Orthorhombic Cu4Ni2InSn from first principles

This crystal was derived from Ag2NiSn (P21/m; itself made from Ag3Sn by substitution) by replacing Ag by Cu, then replacing 50% of the Sn by In in an ordered pattern.

Method
r2SCAN: meta-GGA DFT (our DFT code), gave the structure
HSE06: hybrid DFT (our DFT code), relaxed for itself
PET-OMat-S: machine-learned potential, relaxed for itself

Computing times, on virtual CPUs of a shared AMD EPYC server
Method | k-points | One run
r2SCAN (our DFT code) | 6×6×6 | 89 s on 2 CPUs
r2SCAN (VASP) | 6×6×6 | not given
r2SCAN (our DFT code, second run) | 6×6×6 | 61 s on 2 CPUs
HISS (our DFT code) | 6×6×6 | 63 s on 16 CPUs
HSE06 (our DFT code) | 6×6×6 | 91 s on 16 CPUs
PET-OMat-S | n/a | under 1 s on 1 CPU
One run is the wall time to compute the 16-atom cell from scratch, at fixed geometry with those k-points, plus any analysis of its bands, orbitals and charges, which differs between methods.

The properties listed below are for a state with no moment on Ni. HSE06 tends to make a metal's bands too wide and its moments too large, so a GGA is often nearer to measurement. The density of states is a broadened average over interpolated bands, and can be 20% or more from the value at the Fermi level itself.

Structure
The crystal is orthorhombic (Imma). Its primitive cell in POSCAR format:
Cu4Ni2InSn
1.0
-3.9556 3.9556 -0.0003
-3.9515 -3.9515 -0.0003
3.953 -0.0021 6.8739
Ni Cu In Sn
4 8 2 2
Direct
0.2457 0.5 0
0.7543 0 0
0.2457 0 0
0.7543 0.5 0
0.3804 0.1304 0.7608
0.8742 0.6242 0.7485
0.1258 0.3758 0.2515
0.6196 0.8696 0.2392
0.5 0.7539 0.5
0 0.2461 0.5
0 0.7539 0.5
0.5 0.2461 0.5
0.3801 0.6301 0.7602
0.6199 0.3699 0.2398
0.8813 0.1313 0.7625
0.1187 0.8687 0.2375

Properties
Method | Formation energy (eV/atom) | Volume per atom (Å³) | Bulk modulus (GPa) | Density of states within 0.4 eV of E_F (states/eV per atom)
r2SCAN | −0.019 | 13.43 | n/a | 0.42
HSE06 | −0.088 | 13.73 | n/a | 0.31
PET-OMat-S | −0.039 | 13.84 | 127 | n/a

It has no band gap in r2SCAN. It has none in HISS or HSE06 either.

Stability
At 0 K, PBEsol in our DFT code finds no imaginary vibration at the zone centre.